Relaxed structures: Ba2SrTi3O9

Biaxial strain was applied to Ba2SrTi3O9 in the (010) plane. Positive strain is tensile. Indices refer to the conventional cell of the ordered crystal (Amm2). On the cubic axes of the simpler crystal in which Sr and Ba aren't told apart, (010) is of the type {110}. The atoms and the rest of the lattice relaxed, so that the only stress is the imposed one.

Ba2SrTi3O9 (Amm2), -1.5% biaxial strain in the (010) plane, relaxed in PBEsol (Quantum ESPRESSO):
{"group": "Amm2", "cell": {"a": 3.876, "b": 16.965, "c": 5.553}, "sites": [["Ba", "4e", 0.5, 0.1667, 0.7192], ["O", "2b", 0.5, 0, 0.7037], ["O", "4d", 0, 0.0809, 0.9622], ["O", "4d", 0, 0.0819, 0.4536], ["O", "4d", 0, 0.2483, 0.4577], ["O", "4e", 0.5, 0.1637, 0.2079], ["Sr", "2b", 0.5, 0, 0.226], ["Ti", "2a", 0, 0, 0.7307], ["Ti", "4d", 0, 0.1648, 0.2292]]}

Ba2SrTi3O9 (Amm2), -3% biaxial strain in the (010) plane, relaxed in PBEsol (Quantum ESPRESSO):
{"group": "Amm2", "cell": {"a": 3.817, "b": 17.115, "c": 5.469}, "sites": [["Ba", "4e", 0.5, 0.1664, 0.7184], ["O", "2b", 0.5, 0, 0.7033], ["O", "4d", 0, 0.0806, 0.9643], ["O", "4d", 0, 0.0819, 0.4549], ["O", "4d", 0, 0.2485, 0.4594], ["O", "4e", 0.5, 0.1643, 0.2078], ["Sr", "2b", 0.5, 0, 0.2232], ["Ti", "2a", 0, 0, 0.7286], ["Ti", "4d", 0, 0.1651, 0.2276]]}

Ba2SrTi3O9 (Amm2), -4.5% biaxial strain in the (010) plane, relaxed in PBEsol (Quantum ESPRESSO):
{"group": "Amm2", "cell": {"a": 3.758, "b": 17.288, "c": 5.384}, "sites": [["Ba", "4e", 0.5, 0.1662, 0.7181], ["O", "2b", 0.5, 0, 0.7016], ["O", "4d", 0, 0.0802, 0.9659], ["O", "4d", 0, 0.082, 0.4556], ["O", "4d", 0, 0.2485, 0.4605], ["O", "4e", 0.5, 0.1648, 0.2068], ["Sr", "2b", 0.5, 0, 0.2217], ["Ti", "2a", 0, 0, 0.7279], ["Ti", "4d", 0, 0.1653, 0.2275]]}

Ba2SrTi3O9 (Amm2), -4.5% biaxial strain in the (010) plane, other dimensions held, relaxed in PBEsol (Quantum ESPRESSO):
{"group": "Amm2", "cell": {"a": 3.758, "b": 16.836, "c": 5.384}, "sites": [["Ba", "4e", 0.5, 0.1662, 0.715], ["O", "2b", 0.5, 0, 0.7132], ["O", "4d", 0, 0.0811, 0.9694], ["O", "4d", 0, 0.0812, 0.4591], ["O", "4d", 0, 0.2499, 0.4643], ["O", "4e", 0.5, 0.1641, 0.2138], ["Sr", "2b", 0.5, 0, 0.2155], ["Ti", "2a", 0, 0, 0.7161], ["Ti", "4d", 0, 0.1653, 0.216]]}
